Relaxed structures: InGaSSe

Biaxial strain was applied to a sheet of InGaSSe in its plane. Positive strain is tensile. Only the atoms relaxed in the strained cells.

A sheet of InGaSSe, relaxed in r2SCAN (VASP):
12
Lattice="10.1037 -0.0024 0 -0.7151 3.7359 0 0 0 18.2243" pbc="T T F"
Se 8.737 1.672 6.536
Se 4.855 2.866 6.569
S 2.27 0.435 7.07
In 6.481 1.241 7.802
Ga 2.923 2.496 8.026
In 9.372 3.73 8.032
Ga 2.95 2.501 10.496
In 6.49 1.242 10.575
Ga 9.362 3.728 10.649
Se 2.198 0.421 11.631
S 8.752 1.675 11.688
S 4.935 2.881 11.705

A sheet of InGaSSe, relaxed in PBEsol (GPAW):
12
Lattice="10.0207 -0.0052 0 -0.7103 3.7108 0 0 0 18.2243" pbc="T T F"
Se 8.663 1.658 6.538
Se 4.828 2.847 6.556
S 2.236 0.428 7.032
In 6.427 1.23 7.818
Ga 2.897 2.478 8.022
In 9.29 3.702 8.038
Ga 2.925 2.483 10.489
In 6.44 1.233 10.566
Ga 9.282 3.7 10.637
Se 2.183 0.418 11.658
S 8.667 1.659 11.706
S 4.911 2.863 11.718

A sheet of InGaSSe, -1% biaxial strain in its plane, relaxed in r2SCAN (VASP):
12
Lattice="10.0025 -0.0024 0 -0.708 3.6985 0 0 0 18.2243" pbc="T T F"
Se 8.658 1.657 6.517
Se 4.806 2.837 6.544
S 2.243 0.429 7.06
In 6.421 1.229 7.797
Ga 2.899 2.472 8.023
In 9.269 3.691 8.043
Ga 2.925 2.477 10.492
In 6.425 1.23 10.568
Ga 9.262 3.69 10.657
Se 2.177 0.417 11.643
S 8.659 1.657 11.712
S 4.888 2.853 11.722

A sheet of InGaSSe, -1% biaxial strain in its plane, relaxed in PBEsol (GPAW):
12
Lattice="9.9207 -0.0052 0 -0.7032 3.6738 0 0 0 18.2243" pbc="T T F"
Se 8.584 1.643 6.52
Se 4.778 2.819 6.53
S 2.208 0.423 7.019
In 6.365 1.218 7.812
Ga 2.872 2.454 8.019
In 9.188 3.663 8.05
Ga 2.901 2.459 10.486
In 6.376 1.22 10.558
Ga 9.186 3.663 10.647
Se 2.165 0.414 11.673
S 8.576 1.642 11.73
S 4.866 2.836 11.735

A sheet of InGaSSe, -0.5% biaxial strain in its plane, relaxed in r2SCAN (VASP):
12
Lattice="10.0531 -0.0024 0 -0.7115 3.7172 0 0 0 18.2243" pbc="T T F"
Se 8.697 1.665 6.527
Se 4.831 2.851 6.557
S 2.257 0.432 7.066
In 6.451 1.235 7.8
Ga 2.911 2.484 8.025
In 9.32 3.711 8.037
Ga 2.937 2.489 10.494
In 6.458 1.236 10.572
Ga 9.312 3.709 10.653
Se 2.187 0.419 11.637
S 8.706 1.666 11.7
S 4.912 2.867 11.713

A sheet of InGaSSe, -0.5% biaxial strain in its plane, relaxed in PBEsol (GPAW):
12
Lattice="9.9708 -0.0052 0 -0.7068 3.6923 0 0 0 18.2243" pbc="T T F"
Se 8.623 1.651 6.529
Se 4.803 2.833 6.543
S 2.222 0.425 7.025
In 6.396 1.224 7.815
Ga 2.885 2.466 8.021
In 9.239 3.682 8.044
Ga 2.913 2.471 10.488
In 6.408 1.227 10.562
Ga 9.234 3.681 10.642
Se 2.174 0.416 11.665
S 8.622 1.65 11.718
S 4.888 2.85 11.726

A sheet of InGaSSe, +0.5% biaxial strain in its plane, relaxed in r2SCAN (VASP):
12
Lattice="10.1541 -0.0024 0 -0.7187 3.7545 0 0 0 18.2243" pbc="T T F"
Se 8.779 1.68 6.547
Se 4.879 2.88 6.579
S 2.282 0.437 7.075
In 6.512 1.246 7.802
Ga 2.935 2.508 8.025
In 9.422 3.75 8.03
Ga 2.964 2.513 10.497
In 6.523 1.249 10.576
Ga 9.412 3.748 10.649
Se 2.21 0.423 11.625
S 8.796 1.684 11.679
S 4.96 2.896 11.695

A sheet of InGaSSe, +0.5% biaxial strain in its plane, relaxed in PBEsol (GPAW):
12
Lattice="10.071 -0.0053 0 -0.7139 3.7294 0 0 0 18.2243" pbc="T T F"
Se 8.703 1.666 6.548
Se 4.853 2.862 6.569
S 2.25 0.431 7.038
In 6.458 1.236 7.821
Ga 2.909 2.49 8.023
In 9.341 3.721 8.033
Ga 2.938 2.495 10.491
In 6.472 1.239 10.57
Ga 9.331 3.719 10.633
Se 2.193 0.42 11.65
S 8.713 1.668 11.694
S 4.934 2.878 11.709

A sheet of InGaSSe, +1% biaxial strain in its plane, relaxed in r2SCAN (VASP):
12
Lattice="10.2046 -0.0024 0 -0.7223 3.7732 0 0 0 18.2243" pbc="T T F"
Se 8.818 1.688 6.558
Se 4.903 2.894 6.591
S 2.295 0.439 7.08
In 6.541 1.252 7.805
Ga 2.946 2.52 8.026
In 9.472 3.769 8.025
Ga 2.977 2.526 10.498
In 6.556 1.255 10.58
Ga 9.462 3.767 10.645
Se 2.221 0.425 11.618
S 8.843 1.693 11.666
S 4.984 2.91 11.686

A sheet of InGaSSe, +1% biaxial strain in its plane, relaxed in PBEsol (GPAW):
12
Lattice="10.1211 -0.0053 0 -0.7174 3.748 0 0 0 18.2243" pbc="T T F"
Se 8.744 1.674 6.558
Se 4.877 2.876 6.582
S 2.264 0.433 7.045
In 6.489 1.242 7.823
Ga 2.922 2.502 8.025
In 9.392 3.74 8.028
Ga 2.95 2.507 10.493
In 6.504 1.245 10.573
Ga 9.379 3.738 10.629
Se 2.203 0.422 11.643
S 8.759 1.677 11.681
S 4.958 2.892 11.7
